Crystal record: Ti3VC2Ga2 (P3m1)

This crystal was modelled from Ti3VC2Ge2 (P3m1) by replacing Ge by Ga.

Method
Our DFT code relaxed the cell in r2SCAN, with our DFT code's soft PAW datasets, plane waves to 500 eV, Gaussian smearing of 0.1 eV. A copy was also relaxed with the hybrid HSE06 (our DFT code).

Computing times, on virtual CPUs of a shared AMD EPYC server
Method | k-points | One run
r2SCAN (our DFT code) | 15×15×3 | 72 s on 1 CPU
MS1 (VASP) | 15×15×3 | not given
r2SCAN+rVV10 (our DFT code) | 15×15×3 | 48 s on 1 CPU
HSE06 (our DFT code) | 12×12×3 | 1.7 min on 6 CPUs
One run is the wall time to compute the 8-atom cell from scratch, at fixed geometry with those k-points, plus any analysis of its bands, orbitals and charges, which differs between methods.

The formation energy's elemental references include diamond-cubic C. The resistivity is only the part that phonons cause in a perfect, ordered crystal, by the Boltzmann equation with harmonic phonons and no thermal expansion. In tests, half of 74 compounds measured 1.1 to 2 times r2SCAN's value, or 1.2 to 2.1 times PBEsol's, in part from their defects. A quarter measured more, carbides often several times as much, and a few about a third less than was computed. The mean over directions is the inverse of the mean conductivity, and is near a polycrystal's value. HSE06 tends to make a metal's bands too wide and its moments too large, so a GGA is often nearer to measurement.

Structure
data_Ti3VC2Ga2
_symmetry_space_group_name_H-M 'P3m1'
_symmetry_Int_Tables_number 156
_cell_length_a 3.026
_cell_length_b 3.026
_cell_length_c 13.217
_cell_angle_alpha 90
_cell_angle_beta 90
_cell_angle_gamma 120
loop_
_atom_site_label
_atom_site_fract_x
_atom_site_fract_y
_atom_site_fract_z
C1 0.6667 0.3333 0.4171
C2 0.6667 0.3333 0.9088
Ti1 0 0 0.997
Ti2 0 0 0.3301
Ti3 0.3333 0.6667 0.5049
V1 0.3333 0.6667 0.8285
Ga1 0 0 0.6706
Ga2 0.3333 0.6667 0.1635

Properties
Formation energy (eV/atom): r2SCAN gives −0.815, HSE06 gives −0.834
Volume per atom (Å³): r2SCAN gives 13.10, HSE06 gives 12.96
Resistivity from phonons at 300 K (mean over directions), in μΩ cm: r2SCAN gives 32.0

It has no band gap in r2SCAN, and the states at the Fermi level are mainly Ti d and V d. It has none in HSE06 either.

Stability
At 0 K, r2SCAN finds no imaginary vibration in a supercell of 400 atoms.